Relaxed structures: Pd25Ge9

In Pd25Ge9, one Ge atom in 9 (8-fold site) was replaced by Al or Si. All runs used one cell of 34 atoms, in which the atoms and the lattice relaxed.

Pd25Ge9 (P-3), relaxed in r2SCAN+rVV10:
{"group": "P-3", "cell": {"a": 7.375, "c": 10.597}, "sites": [["Ge", "1b", 0, 0, 0.5], ["Ge", "2d", "1/3", "2/3", 0.4791], ["Ge", "6g", 0.0075, 0.6654, 0.1782], ["Pd", "1a", 0, 0, 0], ["Pd", "2c", 0, 0, 0.2512], ["Pd", "2d", "1/3", "2/3", 0.1076], ["Pd", "2d", "1/3", "2/3", 0.7428], ["Pd", "6g", 0.0693, 0.344, 0.5799], ["Pd", "6g", 0.0724, 0.6923, 0.9314], ["Pd", "6g", 0.0906, 0.4168, 0.3137]]}

Al substituting for Ge (8-fold site) in Pd25Ge9 (P-3), 1 in 9, relaxed in r2SCAN:
{"group": "P-3", "cell": {"a": 7.394, "c": 10.651}, "sites": [["Al", "1b", 0, 0, 0.5], ["Ge", "2d", "1/3", "2/3", 0.4735], ["Ge", "6g", 0.0054, 0.6637, 0.1795], ["Pd", "1a", 0, 0, 0], ["Pd", "2c", 0, 0, 0.2518], ["Pd", "2d", "1/3", "2/3", 0.1121], ["Pd", "2d", "1/3", "2/3", 0.7423], ["Pd", "6g", 0.0656, 0.3485, 0.5772], ["Pd", "6g", 0.076, 0.6928, 0.933], ["Pd", "6g", 0.0861, 0.4078, 0.3125]]}

Al substituting for Ge (8-fold site) in Pd25Ge9 (P-3), 1 in 9, relaxed in PBEsol:
{"group": "P-3", "cell": {"a": 7.343, "c": 10.578}, "sites": [["Al", "1b", 0, 0, 0.5], ["Ge", "2d", "1/3", "2/3", 0.4716], ["Ge", "6g", 0.0055, 0.6647, 0.1795], ["Pd", "1a", 0, 0, 0], ["Pd", "2c", 0, 0, 0.2517], ["Pd", "2d", "1/3", "2/3", 0.1134], ["Pd", "2d", "1/3", "2/3", 0.7417], ["Pd", "6g", 0.063, 0.3492, 0.5765], ["Pd", "6g", 0.0762, 0.6924, 0.9336], ["Pd", "6g", 0.082, 0.4041, 0.3122]]}

Al substituting for Ge (8-fold site) in Pd25Ge9 (P-3), 1 in 9, relaxed in r2SCAN+rVV10:
{"group": "P-3", "cell": {"a": 7.362, "c": 10.607}, "sites": [["Al", "1b", 0, 0, 0.5], ["Ge", "2d", "1/3", "2/3", 0.4729], ["Ge", "6g", 0.0055, 0.6644, 0.1793], ["Pd", "1a", 0, 0, 0], ["Pd", "2c", 0, 0, 0.2519], ["Pd", "2d", "1/3", "2/3", 0.1123], ["Pd", "2d", "1/3", "2/3", 0.7422], ["Pd", "6g", 0.0646, 0.3487, 0.577], ["Pd", "6g", 0.0757, 0.6924, 0.9331], ["Pd", "6g", 0.0847, 0.4067, 0.3124]]}

Si substituting for Ge (8-fold site) in Pd25Ge9 (P-3), 1 in 9, relaxed in r2SCAN:
{"group": "P-3", "cell": {"a": 7.404, "c": 10.601}, "sites": [["Ge", "2d", "1/3", "2/3", 0.4855], ["Ge", "6g", 0.0091, 0.6663, 0.1785], ["Pd", "1a", 0, 0, 0], ["Pd", "2c", 0, 0, 0.2527], ["Pd", "2d", "1/3", "2/3", 0.1054], ["Pd", "2d", "1/3", "2/3", 0.7412], ["Pd", "6g", 0.0714, 0.6927, 0.9299], ["Pd", "6g", 0.0716, 0.3348, 0.5808], ["Pd", "6g", 0.0947, 0.4243, 0.316], ["Si", "1b", 0, 0, 0.5]]}

Si substituting for Ge (8-fold site) in Pd25Ge9 (P-3), 1 in 9, relaxed in PBEsol:
{"group": "P-3", "cell": {"a": 7.35, "c": 10.531}, "sites": [["Ge", "2d", "1/3", "2/3", 0.4836], ["Ge", "6g", 0.0091, 0.6674, 0.1784], ["Pd", "1a", 0, 0, 0], ["Pd", "2c", 0, 0, 0.2533], ["Pd", "2d", "1/3", "2/3", 0.1067], ["Pd", "2d", "1/3", "2/3", 0.7406], ["Pd", "6g", 0.0685, 0.3357, 0.5799], ["Pd", "6g", 0.0716, 0.6922, 0.9305], ["Pd", "6g", 0.0905, 0.4201, 0.3156], ["Si", "1b", 0, 0, 0.5]]}

Si substituting for Ge (8-fold site) in Pd25Ge9 (P-3), 1 in 9, relaxed in r2SCAN+rVV10:
{"group": "P-3", "cell": {"a": 7.371, "c": 10.56}, "sites": [["Ge", "2d", "1/3", "2/3", 0.4847], ["Ge", "6g", 0.0091, 0.667, 0.1783], ["Pd", "1a", 0, 0, 0], ["Pd", "2c", 0, 0, 0.253], ["Pd", "2d", "1/3", "2/3", 0.1057], ["Pd", "2d", "1/3", "2/3", 0.7412], ["Pd", "6g", 0.0703, 0.3354, 0.5805], ["Pd", "6g", 0.0711, 0.6922, 0.9301], ["Pd", "6g", 0.093, 0.4226, 0.3158], ["Si", "1b", 0, 0, 0.5]]}
